Relaxed structures: AuCuSn8

In AuCuSn8, every Cu atom was replaced by Co or Ag. Each began in the structure of AuCuSn8, and the atoms and the lattice relaxed within its symmetry.

AuAgSn8 (C222), held on the lattice of AuCuSn8, relaxed in PBEsol (Quantum ESPRESSO):
{"group": "C222", "cell": {"a": 6.43, "b": 11.6, "c": 6.444}, "sites": [["Ag", "2a", 0, 0, 0], ["Au", "2c", 0, 0.5, 0.5], ["Sn", "8l", 0.1613, 0.3684, 0.1678], ["Sn", "8l", 0.1619, 0.1317, 0.6676]]}
